Computed properties of ZnHg5Se4Te2 (P3m1)

This crystal was modelled from MgCd5Se4Te2 (P3m1; itself made from CdSe by substitution) by replacing Cd by Hg, then replacing Mg by Zn.

Method
We optimised the atoms and lattice with plane-wave r2SCAN in our DFT code, keeping the symmetry. For comparison we relaxed it with PBEsol (our DFT code) and the machine-learned potential PET-OMAD-S.

Computing times, on virtual CPUs of a shared AMD EPYC server
Method | k-points | One run
r2SCAN (our DFT code) | 7×7×1 | 86 s on 1 CPU
PBEsol (our DFT code) | 7×7×1 | 46 s on 1 CPU
r2SCAN+SOC (our DFT code) | 7×7×1 | 71 s on 4 CPUs
HISS (our DFT code) | 4×4×1 | 90 s on 2 CPUs
HSE06 (VASP) | 4×4×1 | not given
PET-OMAD-S | n/a | under 1 s on 1 CPU
One run is the wall time to compute the 12-atom cell from scratch, at fixed geometry with those k-points, plus any analysis of its bands, orbitals and charges, which differs between methods. Semilocal runs correct the energies, forces and stresses of HISS (our DFT code) and HSE06 (VASP) for a coarse k-mesh, and a single run's time leaves them out.

Structure
The crystal is trigonal (P3m1). Its primitive cell in extended XYZ format, in Å:
12
Lattice="-4.3945 0 0 2.1972 -3.8057 0 0 0 21.79" pbc="T T T"
Zn 0 -2.537 14.304
Se -2.197 -1.269 6.528
Se -2.197 -1.269 13.678
Se 0 -2.537 10.091
Se -2.197 -1.269 20.77
Hg -2.197 -1.269 3.876
Hg 0 -2.537 7.416
Hg -2.197 -1.269 10.99
Hg -2.197 -1.269 18.119
Hg 0 -2.537 21.673
Te 0 -2.537 2.713
Te 0 -2.537 16.962

Properties
Property | r2SCAN | PBEsol | PET-OMAD-S
Formation energy (eV/atom) | −0.276 | −0.210 | −0.210
Volume per atom (Å³) | 30.37 | 29.62 | 29.61
Bulk modulus (GPa) | n/a | 48 | 47
Shear modulus (GPa) | n/a | 14 | 13
Debye temperature from elasticity (K) | n/a | 147 | 142
Highest TO phonon at Γ (cm⁻¹) | 183 | 180 | 182

It has no band gap in r2SCAN. The hybrid HSE06 in our DFT code has no result, as its electronic state failed the program's own checks.

Stability
At 0 K, r2SCAN finds no imaginary vibration at the zone centre, though PET-OMAD-S finds a vibration that is very soft or unstable.